Relaxed structures: TiRh3

In TiRh3, one Rh atom in 18 was replaced by Fe, Ru or Au. All runs used one cell of 24 atoms, in which the atoms and the lattice relaxed.

TiRh3 (P63/mmc), relaxed in r2SCAN+rVV10:
{"group": "P6_3/mmc", "cell": {"a": 5.443, "c": 4.322}, "sites": [["Rh", "6h", 0.1662, 0.3324, 0.25], ["Ti", "2d", "1/3", "2/3", 0.75]]}

Fe substituting for Rh in TiRh3 (P63/mmc), 1 in 18, spin-polarized, relaxed in r2SCAN:
24
Lattice="-5.4902 0 -4.3327 2.7486 4.6958 -4.3371 2.7486 -4.6958 -4.3371" pbc="T T T"
Rh -1.355 -0.835 -9.715
Rh 1.362 -0.81 -9.734
Rh 0.007 1.546 -9.736
Rh -1.351 -3.823 -7.582
Ti -2.82 -1.564 -7.559
Ti 2.829 -1.564 -7.615
Fe 0.004 -1.487 -7.587
Rh -1.363 0.772 -7.598
Rh 1.371 0.772 -7.577
Rh 4.144 0.781 -7.571
Rh -2.74 3.154 -7.583
Ti 0.004 3.151 -7.587
Rh 1.363 -0.835 -5.459
Ti -2.744 1.521 -5.54
Rh 2.749 -3.155 -5.421
Rh -4.117 -0.776 -5.4
Rh -1.354 -0.81 -5.441
Rh 0.001 1.546 -5.439
Ti 2.749 1.556 -5.421
Rh 1.377 3.92 -5.437
Ti 0.004 -3.175 -5.297
Rh 0 -1.542 -3.255
Rh 1.355 0.781 -3.271
Rh -1.39 0.873 -3.256

Fe substituting for Rh in TiRh3 (P63/mmc), 1 in 18, spin-polarized, relaxed in PBEsol:
24
Lattice="-5.4404 0 -4.3121 2.7228 4.6728 -4.3154 2.7228 -4.6728 -4.3154" pbc="T T T"
Rh -1.343 -0.821 -9.659
Rh 1.343 -0.803 -9.672
Rh 0.005 1.545 -9.693
Ti 2.773 -1.561 -7.572
Rh -1.346 0.77 -7.557
Rh -1.34 -3.821 -7.541
Ti -2.767 -1.561 -7.528
Fe 0.003 -1.498 -7.55
Rh 1.352 0.77 -7.543
Rh 4.099 0.772 -7.534
Rh -2.716 3.136 -7.54
Ti 0.003 3.132 -7.55
Ti -2.722 1.527 -5.489
Rh 2.723 -3.134 -5.394
Rh -4.081 -0.771 -5.377
Rh -1.337 -0.803 -5.428
Rh 1.349 -0.821 -5.441
Rh 0.001 1.545 -5.407
Ti 2.723 1.554 -5.394
Rh 1.364 3.902 -5.408
Ti 0.006 -3.146 -5.296
Rh 1.347 0.772 -3.254
Rh -0.001 -1.537 -3.245
Rh -1.377 0.852 -3.244

Fe substituting for Rh in TiRh3 (P63/mmc), 1 in 18, spin-polarized, relaxed in r2SCAN+rVV10:
24
Lattice="-5.4699 0 -4.3227 2.7388 4.6806 -4.3275 2.7388 -4.6806 -4.3275" pbc="T T T"
Rh -1.349 -0.83 -9.694
Rh 1.358 -0.807 -9.711
Rh 0.005 1.542 -9.715
Rh -1.346 -3.813 -7.563
Ti 2.817 -1.558 -7.596
Fe 0.005 -1.483 -7.57
Rh -1.357 0.769 -7.58
Rh 1.366 0.769 -7.561
Rh 4.127 0.777 -7.556
Rh -2.73 3.143 -7.566
Ti 0.005 3.141 -7.57
Ti -2.808 -1.558 -7.545
Ti -2.733 1.518 -5.52
Rh 2.739 -3.145 -5.409
Rh -4.102 -0.773 -5.387
Rh -1.348 -0.807 -5.43
Rh 1.358 -0.83 -5.447
Rh 0.004 1.542 -5.426
Ti 2.739 1.551 -5.409
Rh 1.372 3.908 -5.426
Ti 0.003 -3.162 -5.293
Rh 1.352 0.777 -3.262
Rh -1.384 0.867 -3.25
Rh 0 -1.537 -3.247

Ru substituting for Rh in TiRh3 (P63/mmc), 1 in 18, relaxed in r2SCAN:
24
Lattice="-5.454 0 -4.332 2.7258 4.7367 -4.3304 2.7258 -4.7367 -4.3304" pbc="T T T"
Rh -1.364 -0.793 -9.743
Rh 1.354 -0.791 -9.745
Rh -0.002 1.571 -9.741
Rh -1.372 -3.945 -7.583
Ti -2.707 -1.578 -7.574
Ru -0.001 -1.578 -7.579
Ti 2.704 -1.578 -7.585
Rh -1.361 0.784 -7.579
Rh 1.358 0.784 -7.579
Rh 4.093 0.791 -7.579
Rh -2.736 3.16 -7.578
Ti -0.001 3.155 -7.579
Ti -0.001 -3.152 -5.438
Rh 2.726 -3.159 -5.413
Rh -4.094 -0.785 -5.414
Rh -1.357 -0.791 -5.413
Rh 1.361 -0.793 -5.415
Ti -2.728 1.585 -5.389
Rh -0.001 1.571 -5.417
Ti 2.726 1.581 -5.413
Rh 1.365 3.951 -5.414
Rh 0.008 -1.576 -3.25
Rh -1.357 0.792 -3.245
Rh 1.359 0.791 -3.247

Ru substituting for Rh in TiRh3 (P63/mmc), 1 in 18, relaxed in PBEsol:
24
Lattice="-5.4202 0 -4.3117 2.7113 4.7076 -4.3132 2.7113 -4.7076 -4.3132" pbc="T T T"
Rh -1.351 -0.787 -9.7
Rh 1.348 -0.785 -9.7
Rh 0.003 1.563 -9.7
Ti 2.694 -1.568 -7.553
Rh -1.359 -3.919 -7.548
Ti -2.691 -1.568 -7.542
Ru 0.001 -1.574 -7.547
Rh -1.35 0.78 -7.549
Rh 1.353 0.78 -7.546
Rh 4.072 0.785 -7.549
Rh -2.716 3.14 -7.544
Ti 0.001 3.138 -7.547
Ti 0.002 -3.136 -5.403
Rh 2.711 -3.139 -5.391
Rh -4.069 -0.779 -5.388
Rh -1.345 -0.785 -5.394
Rh 1.354 -0.787 -5.394
Ti -2.711 1.571 -5.378
Rh 0 1.563 -5.395
Ti 2.711 1.572 -5.391
Rh 1.36 3.928 -5.394
Rh 0.007 -1.567 -3.237
Rh -1.349 0.788 -3.234
Rh 1.351 0.785 -3.234

Ru substituting for Rh in TiRh3 (P63/mmc), 1 in 18, relaxed in r2SCAN+rVV10:
24
Lattice="-5.4376 0 -4.3217 2.7175 4.7217 -4.32 2.7175 -4.7217 -4.32" pbc="T T T"
Rh -1.36 -0.79 -9.72
Rh 1.35 -0.788 -9.722
Rh -0.001 1.567 -9.718
Rh -1.368 -3.933 -7.565
Ti -2.7 -1.572 -7.556
Ru -0.002 -1.573 -7.561
Ti 2.697 -1.572 -7.566
Rh -1.357 0.782 -7.561
Rh 1.354 0.782 -7.561
Rh 4.081 0.789 -7.561
Ti -0.002 3.145 -7.561
Rh -2.728 3.151 -7.56
Ti -0.001 -3.143 -5.421
Rh 2.717 -3.149 -5.4
Rh -4.082 -0.783 -5.401
Rh -1.353 -0.788 -5.4
Rh 1.357 -0.79 -5.402
Ti -2.72 1.579 -5.381
Rh -0.002 1.567 -5.404
Ti 2.717 1.575 -5.4
Rh 1.361 3.939 -5.401
Rh 0.007 -1.571 -3.242
Rh -1.353 0.789 -3.237
Rh 1.354 0.789 -3.24

Au substituting for Rh in TiRh3 (P63/mmc), 1 in 18, relaxed in r2SCAN:
24
Lattice="-5.4897 0 -4.3552 2.7441 4.7283 -4.3543 2.7441 -4.7283 -4.3543" pbc="T T T"
Rh -1.377 -0.778 -9.825
Rh 1.38 -0.773 -9.824
Rh 0 1.57 -9.804
Rh -1.38 -3.952 -7.635
Ti -2.806 -1.566 -7.616
Au -0.001 -1.581 -7.62
Ti 2.804 -1.566 -7.625
Rh -1.374 0.805 -7.628
Rh 1.372 0.805 -7.613
Rh 4.131 0.793 -7.627
Rh -2.737 3.164 -7.63
Ti -0.001 3.166 -7.62
Ti -2.742 1.538 -5.534
Ti -0.004 -3.191 -5.353
Rh 2.744 -3.162 -5.443
Rh -4.126 -0.793 -5.443
Rh -1.382 -0.773 -5.417
Rh 1.375 -0.778 -5.416
Rh -0.002 1.57 -5.437
Ti 2.744 1.562 -5.443
Rh 1.38 3.935 -5.443
Rh -0.008 -1.564 -3.256
Rh -1.366 0.777 -3.252
Rh 1.357 0.793 -3.258

Au substituting for Rh in TiRh3 (P63/mmc), 1 in 18, relaxed in PBEsol:
24
Lattice="-5.4542 0 -4.336 2.7269 4.6991 -4.3357 2.7269 -4.6991 -4.3357" pbc="T T T"
Rh -1.367 -0.774 -9.781
Rh 1.371 -0.769 -9.781
Rh 0 1.559 -9.762
Rh -1.37 -3.927 -7.601
Ti -2.782 -1.559 -7.582
Au 0 -1.567 -7.588
Ti 2.782 -1.559 -7.594
Rh -1.363 0.8 -7.595
Rh 1.363 0.8 -7.581
Rh 4.104 0.787 -7.595
Rh -2.72 3.146 -7.597
Ti 0 3.142 -7.588
Ti -2.724 1.533 -5.502
Rh 2.727 -3.143 -5.42
Rh -4.099 -0.788 -5.419
Rh -1.371 -0.769 -5.394
Rh 1.367 -0.774 -5.394
Rh -0.001 1.559 -5.413
Ti 2.727 1.554 -5.42
Rh 1.371 3.911 -5.42
Ti -0.004 -3.166 -5.337
Rh -0.007 -1.553 -3.243
Rh -1.357 0.772 -3.238
Rh 1.35 0.787 -3.245

Au substituting for Rh in TiRh3 (P63/mmc), 1 in 18, relaxed in r2SCAN+rVV10:
24
Lattice="-5.4712 0 -4.3442 2.7344 4.7123 -4.3426 2.7344 -4.7123 -4.3426" pbc="T T T"
Rh -1.372 -0.776 -9.797
Rh 1.373 -0.771 -9.798
Rh -0.001 1.564 -9.778
Rh -1.376 -3.939 -7.616
Ti -2.794 -1.561 -7.596
Au -0.001 -1.575 -7.6
Ti 2.792 -1.561 -7.605
Rh -1.37 0.802 -7.607
Rh 1.367 0.802 -7.594
Rh 4.116 0.79 -7.606
Rh -2.728 3.154 -7.611
Ti -0.001 3.154 -7.6
Ti -2.733 1.534 -5.515
Rh 2.734 -3.151 -5.428
Rh -4.112 -0.79 -5.43
Rh -1.376 -0.771 -5.403
Rh 1.37 -0.776 -5.404
Rh -0.002 1.564 -5.423
Ti 2.734 1.558 -5.428
Rh 1.375 3.922 -5.428
Ti -0.004 -3.178 -5.343
Rh 1.353 0.79 -3.251
Rh -0.009 -1.559 -3.247
Rh -1.361 0.774 -3.243
